Computed properties of YTeI (P4/nmm)

This crystal was built from YTeCl (P4/nmm) by replacing Cl by I.

r2SCAN: meta-GGA DFT (VASP), gave the structure
HSE06: hybrid DFT (VASP), at the r2SCAN geometry
PBEsol: plane-wave DFT (VASP), relaxed for itself

Computing times, on virtual CPUs of a shared Intel Xeon server
Method | k-points | One run
r2SCAN (VASP) | 6×6×3 | 2.1 min on 1 CPU
PBEsol (VASP) | 6×6×3 | 59 s on 1 CPU
MS2 (VASP) | 6×6×3 | 7 min on 1 CPU
HSEsol (VASP) | 3×3×2 | 5.1 min on 1 CPU
HSE06 (VASP) | 3×3×2 | 4.5 min on 1 CPU
One run is the wall time to compute the 6-atom cell from scratch, at fixed geometry with those k-points, plus any analysis of its bands, orbitals and charges, which differs between methods.

A machine-learned potential finds that this structure, once disturbed, distorts and gains at least 153 meV per atom. Spin-orbit coupling is left out of the properties listed below, though the crystal holds I and Te. The formation energy's elemental references include the I2 molecule.

The crystal is tetragonal (P4/nmm). Its primitive cell in POSCAR format:
YTeI
1.0
4.8412 0 0
0 4.8412 0
0 0 8.2158
I Y Te
2 2 2
Direct
0 0 0
0.5 0.5 0
0.5 0 0.2629
0 0.5 0.7371
0.5 0 0.6333
0 0.5 0.3667

Property | r2SCAN | HSE06 | PBEsol
Band gap (eV) | 1.18 | 1.48 | 0.68
Formation energy (eV/atom) | −1.395 | n/a | −1.251
Volume per atom (Å³) | 32.09 | n/a | 30.43
Bulk modulus (GPa) | n/a | n/a | 53
Harmonic-mean electron mass (m_e) | 0.471 | n/a | 0.427
Harmonic-mean hole mass (m_e) | 0.40 | n/a | 0.35

In r2SCAN the gap is indirect; the valence edge is mainly Te p and I p; the conduction edge is mainly Y d. VdW-DF2 in the program VASP disagrees on the volume per atom, giving 35.21 Å³.

At 0 K, PBEsol finds a vibration that is very soft or unstable, though PBEsol in the program GPAW finds no imaginary vibration at the zone centre.